Relaxed structures: GaAlCl4

In GaAlCl4, one Cl atom in 16 (site 2 of 4) was replaced by O, S or Se. All runs used one cell of 24 atoms, in which the atoms and the lattice relaxed.

GaAlCl4 (P21/c), relaxed in r2SCAN+rVV10:
{"group": "P2_1/c", "cell": {"a": 7.113, "b": 9.399, "c": 11.773, "beta": 127.12}, "sites": [["Al", "4e", 0.4325, 0.0011, 0.6825], ["Cl", "4e", 0.1956, 0.5454, 0.686], ["Cl", "4e", 0.222, 0.1797, 0.5533], ["Cl", "4e", 0.3225, 0.5433, 0.3135], ["Cl", "4e", 0.3851, 0.6775, 0.0532], ["Ga", "4e", 0.0818, 0.2491, 0.2497]]}

GaAlCl4 (P21/c), relaxed in rVV10:
{"group": "P2_1/c", "cell": {"a": 7.139, "b": 9.482, "c": 11.807, "beta": 127.15}, "sites": [["Al", "4e", 0.4329, 0.0014, 0.6827], ["Cl", "4e", 0.1927, 0.5454, 0.6835], ["Cl", "4e", 0.2222, 0.1802, 0.5529], ["Cl", "4e", 0.3243, 0.5424, 0.3159], ["Cl", "4e", 0.3844, 0.6773, 0.0529], ["Ga", "4e", 0.0706, 0.2487, 0.2494]]}

O substituting for Cl (site 2 of 4) in GaAlCl4 (P21/c), 1 in 16, spin-polarized, relaxed in r2SCAN+rVV10:
24
Lattice="-7.1069 0.0156 0.2928 -0.0444 0.0694 -9.2965 0.0051 -9.3531 0.0759" pbc="T T T"
Cl -5.913 -5.934 -8.96
Cl -5.052 -2.511 -8.609
Al -5.506 -4.375 -7.59
Cl -0.078 -9.276 -7.244
Cl -3.666 -8.615 -7.21
Ga -2.395 -2.238 -7.052
Cl -3.675 -4.775 -6.504
Cl -7.132 -4.094 -6.226
Al -5.311 -9.141 -5.96
Ga -1.676 -7.024 -5.283
Cl -4.781 -1.555 -4.946
Cl -5.561 -7.517 -4.495
Cl -1.331 -1.674 -4.161
O -2.396 -7.931 -3.526
Cl -0.171 -5.227 -3.108
Cl -3.575 -4.784 -2.947
Al -1.766 -0.027 -2.848
Ga -3.862 -7.346 -2.492
Ga -6.006 -2.355 -2.175
Al -1.751 -4.909 -1.722
Cl -3.459 -0.444 -1.522
Cl -7.045 -9.117 -1.37
Cl -1.372 -3.119 -0.632
Cl -2.268 -6.582 -0.476

O substituting for Cl (site 2 of 4) in GaAlCl4 (P21/c), 1 in 16, spin-polarized, relaxed in rVV10:
24
Lattice="-7.1604 0.0179 0.2432 -0.1079 0.1551 -9.2593 0.0122 -9.3574 0.1618" pbc="T T T"
Cl -5.939 -6.071 -8.916
Cl -5.022 -2.632 -8.625
Al -5.535 -4.472 -7.557
Cl -0.103 0.044 -7.405
Cl -3.705 -8.619 -7.125
Ga -2.388 -2.197 -6.979
Cl -0.082 -4.17 -6.504
Cl -3.77 -4.845 -6.323
Al -5.408 -9.145 -5.912
Ga -1.701 -6.98 -5.351
Cl -4.899 -1.569 -4.967
Cl -5.76 -7.508 -4.457
Cl -1.397 -1.619 -4.144
O -2.484 -7.849 -3.49
Cl -0.204 -5.107 -3.056
Cl -3.647 -4.577 -2.824
Al -1.825 -9.282 -2.694
Ga -3.986 -7.242 -2.434
Ga -6.016 -2.284 -2.19
Al -1.783 -4.759 -1.64
Cl -3.533 -0.366 -1.49
Cl -7.152 -8.979 -1.342
Cl -1.311 -2.947 -0.572
Cl -2.252 -6.414 -0.335

S substituting for Cl (site 2 of 4) in GaAlCl4 (P21/c), 1 in 16, spin-polarized, relaxed in r2SCAN+rVV10:
24
Lattice="-7.1098 0.0783 0.0322 -0.3811 -0.2084 -9.3506 0.1069 -9.4015 -0.2157" pbc="T T T"
Cl -6.184 -6.57 -9.059
Cl -5.249 -3.127 -8.812
Cl -3.801 -9.163 -7.869
Al -5.669 -4.961 -7.776
Cl -0.319 -0.526 -7.67
Ga -2.768 -2.513 -7.047
Cl -3.949 -5.286 -6.548
Cl -0.327 -4.849 -6.497
Al -5.642 -0.207 -6.501
Ga -1.184 -7.321 -6.285
Cl -6.025 -7.925 -5.381
Cl -5.099 -1.907 -5.298
S -2.471 -7.568 -4.448
Cl -1.337 -1.639 -4.289
Al -1.734 -9.326 -3.295
Cl -7.097 -4.929 -2.992
Cl -3.457 -4.197 -3.006
Ga -4.449 -6.903 -2.5
Ga -5.998 -2.16 -2.316
Cl 0.003 -8.98 -2.064
Al -1.723 -4.662 -1.809
Cl -3.52 -0.36 -1.786
Cl -2.271 -6.383 -0.659
Cl -1.226 -2.997 -0.536

S substituting for Cl (site 2 of 4) in GaAlCl4 (P21/c), 1 in 16, spin-polarized, relaxed in rVV10:
24
Lattice="-7.0551 0.0269 0.0667 -0.3327 -0.0535 -9.3749 0.0395 -9.4299 -0.0576" pbc="T T T"
Cl -6.14 -6.491 -8.966
Cl -5.075 -3.056 -8.819
Cl -3.777 -8.971 -7.695
Al -5.608 -4.837 -7.701
Cl -7.306 -0.337 -7.637
Ga -2.519 -2.459 -7.058
Al -5.509 -9.44 -6.465
Cl -0.288 -4.552 -6.475
Ga -1.661 -7.325 -6.361
Cl -3.864 -5.202 -6.441
Cl -6.106 -7.773 -5.195
Cl -4.961 -1.739 -5.243
Cl -1.315 -1.658 -4.266
S -2.678 -7.64 -4.222
Al -1.795 -9.371 -3.094
Cl -7.064 -5.08 -2.938
Cl -3.465 -4.254 -2.94
Ga -4.602 -6.993 -2.366
Ga -5.807 -2.25 -2.305
Cl -7.062 -8.947 -1.839
Al -1.715 -4.713 -1.722
Cl -3.451 -0.411 -1.637
Cl -2.271 -6.388 -0.482
Cl -1.156 -2.996 -0.515

Se substituting for Cl (site 2 of 4) in GaAlCl4 (P21/c), 1 in 16, spin-polarized, relaxed in r2SCAN+rVV10:
24
Lattice="-7.0914 0.0399 0.0794 -0.3165 0.0131 -9.4241 0.0542 -9.4384 0.0115" pbc="T T T"
Cl -6.174 -6.316 -8.931
Cl -5.072 -2.941 -8.818
Al -5.641 -4.676 -7.672
Cl -3.897 -8.975 -7.636
Cl -0.278 -0.421 -7.641
Ga -2.704 -2.321 -6.984
Ga -1.448 -7.094 -6.857
Cl -3.905 -5.077 -6.454
Cl -0.244 -4.328 -6.474
Al -5.574 -9.379 -6.364
Cl -6.172 -7.7 -5.16
Cl -5.014 -1.612 -5.152
Se -2.568 -7.69 -4.263
Cl -1.377 -1.796 -4.095
Cl -7.08 -5.083 -2.873
Cl -3.502 -4.396 -2.871
Al -1.848 -0.034 -2.944
Ga -4.022 -6.951 -2.504
Ga -5.953 -2.141 -2.234
Cl -7.075 -9.024 -1.74
Al -1.667 -4.727 -1.723
Cl -3.477 -0.387 -1.561
Cl -2.333 -6.475 -0.589
Cl -1.219 -3.079 -0.454

Se substituting for Cl (site 2 of 4) in GaAlCl4 (P21/c), 1 in 16, spin-polarized, relaxed in rVV10:
24
Lattice="-7.0522 0.0237 0.0132 -0.4025 0.0324 -9.405 0.0322 -9.5213 0.0319" pbc="T T T"
Cl -6.231 -6.426 -8.975
Cl -5.11 -3.012 -8.869
Cl -3.933 -9.045 -7.683
Al -5.685 -4.754 -7.716
Cl -7.374 -0.364 -7.659
Ga -2.594 -2.382 -6.995
Ga -1.731 -7.201 -6.894
Cl -3.969 -5.156 -6.437
Cl -0.344 -4.404 -6.443
Al -5.644 0.04 -6.408
Cl -5.002 -1.656 -5.214
Cl -6.208 -7.805 -5.14
Se -2.594 -7.627 -4.209
Cl -1.336 -1.722 -4.172
Al -1.785 -9.489 -2.95
Cl -7.037 -5.137 -2.918
Cl -3.486 -4.319 -2.903
Ga -4.482 -7.103 -2.432
Ga -5.82 -2.277 -2.282
Cl -7.048 -9.064 -1.748
Al -1.718 -4.757 -1.699
Cl -3.478 -0.385 -1.619
Cl -2.331 -6.453 -0.478
Cl -1.181 -3.062 -0.463
